Crystal record: Sr3Y4O9 (R3)

Sr3Y4O9 was derived from Ba3Lu4O9 (R3) by replacing Ba by Sr, then replacing Lu by Y.

How was it computed?
We optimised the atoms and lattice with plane-wave HSE06 in VASP, keeping the symmetry. For comparison we relaxed it with r2SCAN (VASP) and the machine-learned potential MACE-MPA-0.

Computing times, on virtual CPUs of a shared AMD EPYC server
Method | k-points | One run
HSE06 (VASP) | 2×2×2 | 4.7 min on 16 CPUs
r2SCAN (VASP) | 6×6×6 | 3.6 min on 12 CPUs
MACE-MPA-0 | n/a | under 1 s on 1 CPU
One run is the wall time to compute the 16-atom cell from scratch, at fixed geometry with those k-points, plus any analysis of its bands, orbitals and charges, which differs between methods. Semilocal runs correct the energies, forces and stresses of HSE06 (VASP) for a coarse k-mesh, and a single run's time leaves them out.

The HSE06 k-mesh is coarse, which can put its gap about 0.1 eV off.

What does the calculation predict?
Property | Method and value
Band gap (eV) | HSE06 gives 5.23, r2SCAN gives 4.24
Formation energy (eV/atom) | HSE06 gives −3.376, r2SCAN gives −3.541, MACE-MPA-0 gives −3.347
Volume per atom (Å³) | HSE06 gives 16.04, r2SCAN gives 16.16, MACE-MPA-0 gives 16.56
Bulk modulus (GPa) | MACE-MPA-0 gives 107
Harmonic-mean electron mass (m_e) | r2SCAN gives 0.459

In HSE06 the gap is direct; the valence edge is mainly O p.

What is known of its stability?
At 0 K, MACE-MPA-0 finds no imaginary vibration in a supercell of 64 atoms.

Where are the atoms?
data_Sr3Y4O9
_symmetry_space_group_name_H-M 'R3'
_symmetry_Int_Tables_number 146
_cell_length_a 5.939
_cell_length_b 5.939
_cell_length_c 25.214
_cell_angle_alpha 90
_cell_angle_beta 90
_cell_angle_gamma 120
loop_
_atom_site_label
_atom_site_fract_x
_atom_site_fract_y
_atom_site_fract_z
O1 0.3274 0.2559 0.0856
O2 0.0757 0.346 0.3113
O3 0.266 0.3091 0.2027
Sr1 0 0 0.0051
Sr2 0 0 0.8332
Sr3 0 0 0.3992
Y1 0 0 0.7024
Y2 0 0 0.5763
Y3 0 0 0.2634
Y4 0 0 0.1384

Sr has 6 O at 2.47 to 2.90 Å; Y has 6 O at 2.20 to 2.45 Å.